Relaxed structures: Fe4Co3PtNi2

One point defect at a time was put into Fe4Co3PtNi2: Fe vacancy (site 1 of 4); Pt vacancy. The perfect cell has 50 atoms. Its lattice was held, and the atoms relaxed.

A neutral Fe vacancy (site 1 of 4) in Fe4Co3PtNi2 (Amm2), 50-atom cell, spin-polarized, relaxed in PBEsol:
49
Lattice="7.0195 3.5987 0 3.5097 -7.1974 0 -3.5097 -1.7993 -8.9046" pbc="T T T"
Pt 7.013 -3.638 -7.167
Pt 3.516 0.039 -7.167
Co 1.752 -5.403 -7.127
Co 5.271 -5.401 -7.136
Pt 0.007 -3.598 -7.125
Pt 3.503 -3.599 -7.125
Co -1.761 -1.797 -7.136
Co 1.758 -1.794 -7.127
Co 5.265 -1.799 -7.12
Pt 0 0 -7.125
Co 1.751 -7.207 -5.272
Fe 3.511 -5.399 -5.297
Co 1.755 -3.599 -5.259
Co 5.259 -3.598 -5.267
Fe -0.001 -1.798 -5.297
Fe 3.5 -1.758 -5.31
Fe 7.029 -1.84 -5.31
Co 1.759 0.009 -5.272
Co 5.27 0 -5.267
Fe 3.51 1.799 -5.28
Ni 5.265 -1.799 -3.556
Ni 1.767 -5.413 -3.534
Ni 5.243 -5.404 -3.532
Fe 3.503 -3.598 -3.518
Fe 7.023 -3.61 -3.507
Ni 1.743 -1.785 -3.534
Fe 0 0 -3.529
Fe 3.506 0.012 -3.507
Fe 7.026 -0.001 -3.518
Ni 5.286 1.806 -3.532
Co 1.755 -3.599 -1.807
Co 5.237 -3.611 -1.805
Co 8.791 -3.602 -1.769
Fe 3.521 -1.79 -1.833
Fe 7.009 -1.809 -1.833
Co 1.738 0.003 -1.769
Co 5.292 0.012 -1.805
Fe 3.51 1.799 -1.832
Fe 3.505 -5.484 -1.743
Fe 0.005 -1.714 -1.743
Ni 5.27 -5.4 -0.071
Fe 3.496 -3.598 -0.059
Fe 7.009 -3.606 -0.074
Ni 1.77 -1.795 -0.073
Ni 5.265 -1.799 -0.072
Ni 8.759 -1.804 -0.073
Fe 3.52 0.008 -0.074
Fe 7.033 -0.001 -0.059
Ni 5.259 1.801 -0.071

A neutral Pt vacancy in Fe4Co3PtNi2 (Amm2), 50-atom cell, spin-polarized, relaxed in PBEsol:
49
Lattice="7.0195 3.5987 0 3.5097 -7.1974 0 -3.5097 -1.7993 -8.9046" pbc="T T T"
Co 1.839 -5.514 -7.111
Co 5.151 -5.475 -7.109
Pt 0.044 -3.618 -7.127
Pt 3.466 -3.58 -7.127
Pt 7.016 -3.638 -7.132
Co 5.265 -1.799 -7.118
Co -1.641 -1.722 -7.109
Co 1.67 -1.683 -7.111
Pt 3.513 0.04 -7.132
Co 1.813 -7.207 -5.322
Fe 3.499 -5.422 -5.313
Co 1.755 -3.599 -5.251
Co 5.25 -3.604 -5.279
Fe 0.011 -1.776 -5.313
Fe 3.503 -1.783 -5.294
Fe 7.026 -1.815 -5.294
Co 1.696 0.009 -5.322
Co 5.279 0.006 -5.279
Fe 3.51 1.799 -5.284
Ni 5.259 -5.402 -3.551
Ni 5.265 -1.799 -3.551
Ni 5.27 1.803 -3.551
Ni 1.763 -5.405 -3.54
Fe 3.513 -3.601 -3.516
Fe 7.031 -3.601 -3.543
Ni 1.746 -1.793 -3.54
Fe 0 0 -3.507
Fe 3.498 0.003 -3.543
Fe 7.016 0.003 -3.516
Fe 3.523 -5.401 -1.803
Co 1.755 -3.599 -1.793
Co 5.277 -3.602 -1.804
Co 8.762 -3.599 -1.794
Fe 3.508 -1.798 -1.826
Fe 7.021 -1.801 -1.826
Co 1.767 0.001 -1.794
Co 5.252 0.004 -1.804
Fe 3.51 1.799 -1.827
Fe 7.006 1.802 -1.803
Fe 3.52 -3.612 -0.061
Ni 1.772 -1.795 -0.054
Ni 5.265 -1.799 -0.08
Ni 8.758 -1.804 -0.054
Fe 0 0 -0.073
Fe 7.009 0.013 -0.061
Ni 5.314 -5.409 -0.023
Fe 7.008 -3.628 -0.036
Fe 3.521 0.03 -0.036
Ni 5.215 1.81 -0.023
